Crystal record: MnWCr10 (P-1)

This crystal was modelled from WCr5 (C2/m) by replacing 50% of the W by Re in an ordered pattern, then replacing Re by Mn.

Method
We optimised the atoms and lattice with plane-wave r2SCAN in our DFT code, keeping the symmetry. For comparison we relaxed it with the hybrid HSE06 (our DFT code), PBEsol (our DFT code) and the machine-learned potential PET-OMat-S.

Computing times, on virtual CPUs of a shared AMD EPYC server
Method | k-points | One run
r2SCAN (our DFT code) | 7×6×5 | 1.9 min on 1 CPU
r2SCAN (VASP) | 7×6×5 | not given
PBEsol (our DFT code) | 7×6×5 | 81 s on 1 CPU
r2SCAN (our DFT code, second run) | 7×6×5 | 1.8 min on 1 CPU
HSE06 (our DFT code) | 7×6×5 | 82 s on 6 CPUs
HISS (our DFT code) | 7×6×5 | 1.7 min on 6 CPUs
PET-OMat-S | n/a | under 1 s on 1 CPU
One run is the wall time to compute the 12-atom cell from scratch, at fixed geometry with those k-points, plus any analysis of its bands, orbitals and charges, which differs between methods.

The properties listed below are for a state with no moment on Cr or Mn. The formation energy's elemental references include antiferromagnetic fcc Mn. HSE06 tends to make a metal's bands too wide and its moments too large, so a GGA is often nearer to measurement. The density of states is a broadened average over interpolated bands, and can be 20% or more from the value at the Fermi level itself.

Structure
Triclinic, P-1 (No. 2), with a = 4.741 Å, b = 5.716 Å, c = 6.233 Å, α = 103.3°, β = 110.2°, γ = 107.5°
Cr 2i (0.495, 0.248, 0.496), 2i (0.002, 0.839, 0.339), 2i (0.002, 0.670, 0.662), 2i (0.491, 0.077, 0.832), 2i (0.505, 0.415, 0.172)
Mn 1a (0, 0, 0)
W 1c (0, 1/2, 0)

Stability
At 0 K, PBEsol finds no imaginary vibration at the zone centre. In r2SCAN it is unstable against its elements.

Properties
Property | r2SCAN | HSE06 | PBEsol | PET-OMat-S
Formation energy (eV/atom) | 0.296 | 1.064 | 0.042 | 0.038
Volume per atom (Å³) | 11.69 | 11.51 | 11.51 | 11.97
Bulk modulus (GPa) | n/a | n/a | 285 | 199
Density of states within 0.4 eV of E_F (states/eV per atom) | 0.82 | 0.50 | 0.93 | n/a
Shear modulus (GPa) | n/a | n/a | 130 | 114
Debye temperature from elasticity (K) | n/a | n/a | 557 | 521

It has no band gap in r2SCAN, and the states at the Fermi level are mainly Cr d. It has none in HSE06 or HISS either.